Relaxed structures: Y6MnAs2

In Y6MnAs2, one As atom in 6 was replaced by P, Zn or Ga. All runs used one cell of 27 atoms, in which the atoms and the lattice relaxed.

Y6MnAs2 (P31m), spin-polarized, relaxed in PBEsol:
{"group": "P31m", "cell": {"a": 7.793, "c": 4.105}, "sites": [["As", "2b", "1/3", "2/3", 0.5002], ["Mn", "1a", 0, 0, 0.9997], ["Y", "3c", 0, 0.2441, 0.4999], ["Y", "3c", 0, 0.5905, 0]]}

Y6MnAs2 (P31m), spin-polarized, relaxed in r2SCAN (doubtful):
{"group": "P31m", "cell": {"a": 7.886, "c": 4.312}, "sites": [["As", "2b", "1/3", "2/3", 0.4999], ["Mn", "1a", 0, 0, 0], ["Y", "3c", 0, 0.2493, 0.5], ["Y", "3c", 0, 0.5877, 0]]}

P substituting for As in Y6MnAs2 (P31m), 1 in 6, spin-polarized, relaxed in PBEsol:
{"group": "R3", "cell": {"a": 13.457, "c": 12.302}, "sites": [["As", "3a", 0, 0, 0.5004], ["As", "3a", 0, 0, 0.8328], ["As", "9b", 0.0005, 0.6669, 0.5001], ["Mn", "9b", 0.0002, 0.3321, 0.9999], ["P", "3a", 0, 0, 0.1672], ["Y", "9b", 0.0595, 0.8651, 0.0015], ["Y", "9b", 0.0596, 0.8652, 0.3321], ["Y", "9b", 0.0606, 0.863, 0.6664], ["Y", "9b", 0.1624, 0.4147, 0.499], ["Y", "9b", 0.1626, 0.4141, 0.167], ["Y", "9b", 0.1645, 0.4169, 0.8339]]}

P substituting for As in Y6MnAs2 (P31m), 1 in 6, spin-polarized, relaxed in r2SCAN (doubtful):
{"group": "R3", "cell": {"a": 13.624, "c": 12.921}, "sites": [["As", "3a", 0, 0, 0.1665], ["As", "3a", 0, 0, 0.8334], ["As", "9b", 0.0001, 0.6665, 0.8333], ["Mn", "9b", 0.0004, 0.3327, 0.3333], ["P", "3a", 0, 0, 0.5], ["Y", "9b", 0.058, 0.8639, 0.6659], ["Y", "9b", 0.058, 0.8636, 0.3341], ["Y", "9b", 0.0587, 0.8621, 0.0001], ["Y", "9b", 0.1659, 0.4163, 0.8328], ["Y", "9b", 0.1663, 0.4162, 0.5003], ["Y", "9b", 0.1677, 0.4189, 0.1669]]}

Zn substituting for As in Y6MnAs2 (P31m), 1 in 6, spin-polarized, relaxed in PBEsol:
{"group": "R3", "cell": {"a": 13.381, "c": 12.617}, "sites": [["As", "3a", 0, 0, 0.504], ["As", "3a", 0, 0, 0.8298], ["As", "9b", 0.0037, 0.6676, 0.4995], ["Mn", "9b", 0.0004, 0.3368, 0.6667], ["Y", "9b", 0.0596, 0.8612, 0.9948], ["Y", "9b", 0.0602, 0.8646, 0.3392], ["Y", "9b", 0.0604, 0.8634, 0.6662], ["Y", "9b", 0.1586, 0.4142, 0.499], ["Y", "9b", 0.1631, 0.4096, 0.1689], ["Y", "9b", 0.1707, 0.424, 0.8322], ["Zn", "3a", 0, 0, 0.1667]]}

Zn substituting for As in Y6MnAs2 (P31m), 1 in 6, spin-polarized, relaxed in r2SCAN (doubtful):
{"group": "R3", "cell": {"a": 13.617, "c": 13.098}, "sites": [["As", "3a", 0, 0, 0.1626], ["As", "3a", 0, 0, 0.8372], ["As", "9b", 0.0046, 0.6688, 0.8331], ["Mn", "9b", 0.0009, 0.3365, 0.9999], ["Y", "9b", 0.058, 0.861, 0.3288], ["Y", "9b", 0.0593, 0.8628, 0.9996], ["Y", "9b", 0.0595, 0.8643, 0.6717], ["Y", "9b", 0.1628, 0.4161, 0.8322], ["Y", "9b", 0.1661, 0.4115, 0.5017], ["Y", "9b", 0.1727, 0.424, 0.1662], ["Zn", "3a", 0, 0, 0.5007]]}

Ga substituting for As in Y6MnAs2 (P31m), 1 in 6, spin-polarized, relaxed in PBEsol:
{"group": "R3", "cell": {"a": 13.441, "c": 12.522}, "sites": [["As", "3a", 0, 0, 0.1643], ["As", "3a", 0, 0, 0.836], ["As", "9b", 0.002, 0.6671, 0.8333], ["Ga", "3a", 0, 0, 0.4997], ["Mn", "9b", 0.0002, 0.3352, 0], ["Y", "9b", 0.0598, 0.8622, 0.3305], ["Y", "9b", 0.06, 0.8638, 0.6697], ["Y", "9b", 0.0601, 0.8636, 0.9999], ["Y", "9b", 0.1608, 0.4142, 0.8327], ["Y", "9b", 0.1633, 0.4127, 0.5013], ["Y", "9b", 0.1674, 0.4201, 0.1661]]}

Ga substituting for As in Y6MnAs2 (P31m), 1 in 6, spin-polarized, relaxed in r2SCAN (doubtful):
{"group": "R3", "cell": {"a": 13.692, "c": 12.957}, "sites": [["As", "3a", 0, 0, 0.1642], ["As", "3a", 0, 0, 0.8356], ["As", "9b", 0.002, 0.6679, 0.8333], ["Ga", "3a", 0, 0, 0.5005], ["Mn", "9b", 0.0007, 0.3339, 0], ["Y", "9b", 0.0587, 0.8625, 0.3329], ["Y", "9b", 0.0587, 0.8631, 0], ["Y", "9b", 0.0591, 0.8633, 0.6671], ["Y", "9b", 0.1653, 0.416, 0.833], ["Y", "9b", 0.166, 0.4151, 0.5002], ["Y", "9b", 0.1688, 0.4199, 0.1668]]}
